Relaxed structures: VSnS4

Sheets with different numbers of (100) layers were taken from layered VSnS4, stacked as in the bulk. Indices refer to the conventional cell of the ordered crystal (C2/m). On the hexagonal axes of the simpler crystal in which V and Sn aren't told apart, (100) is of the type {0001}. Each sheet stands free in vacuum, and its atoms and in-plane lattice relaxed.

A sheet of VSnS4 (C2/m), 1 layer, spin-polarized, relaxed in rVV10:
6
Lattice="6.334 0 0 0 3.5035 0 0 0 15.8476" pbc="T T F"
S 1.916 0 6.474
S 5.391 1.752 6.528
V 0 0 7.924
Sn 3.167 1.752 7.924
S 0.943 1.752 9.319
S 4.418 0 9.373
